Monoclinic TiTa4Mo from first principles

The starting structure is a calculated one from the Alexandria database (agm005750380).

Method
r2SCAN: meta-GGA DFT, gave the structure
HSE06: hybrid DFT, relaxed for itself
PBEsol: plane-wave DFT, relaxed for itself
PET-OMat-S: machine-learned potential, relaxed for itself

Computing times, on virtual CPUs of a shared AMD EPYC server
Method | k-points | One run
r2SCAN | 12×12×6 | 2.3 min on 1 CPU
PBEsol | 12×12×6 | 85 s on 1 CPU
r2SCAN+D3(BJ)-ATM+SOC | 12×12×6 | 2.5 min on 2 CPUs
HSE06 | 10×10×5 | 76 s on 6 CPUs
PET-OMat-S | n/a | under 1 s on 1 CPU
One run is the wall time to compute the 6-atom cell from scratch, at fixed geometry with those k-points, plus any analysis of its bands, orbitals and charges, which differs between methods.

HSE06 tends to make a metal's bands too wide and its moments too large, so a GGA is often nearer to measurement. The density of states is a broadened average over interpolated bands, and can be 20% or more from the value at the Fermi level itself. The k-mesh alone can make changes of about 3% in the density of states, so its trend here is hardly resolved.

Structure
data_TiTa4Mo
_symmetry_space_group_name_H-M 'C2/m'
_symmetry_Int_Tables_number 12
_cell_length_a 10.293
_cell_length_b 3.227
_cell_length_c 6.626
_cell_angle_alpha 90
_cell_angle_beta 108.3
_cell_angle_gamma 90
loop_
_atom_site_label
_atom_site_fract_x
_atom_site_fract_y
_atom_site_fract_z
Ti1 0 0 0
Mo1 0 0 0.5
Ta1 0.3325 0 0.1738
Ta2 0.6575 0 0.3393

Properties
Property | r2SCAN | HSE06 | PBEsol | PET-OMat-S
Formation energy (eV/atom) | −0.039 | −0.050 | −0.038 | −0.044
Volume per atom (Å³) | 17.41 | 17.46 | 16.99 | 17.60
Bulk modulus (GPa) | n/a | 194 | 198 | 178
Density of states at E_F (states/eV per atom) | 1.23 | 0.91 | 1.31 | n/a
Shear modulus (GPa) | n/a | 75 | 64 | 47
Debye temperature from elasticity (K) | n/a | 300 | 278 | 240
Highest phonon at Γ (cm⁻¹) | 242 | 251 | 239 | 223

It has no band gap in r2SCAN, and the states at the Fermi level are mainly Ta d and Ti d. It has none in HSE06 either.

Stability
At 0 K, r2SCAN finds no imaginary vibration at the zone centre.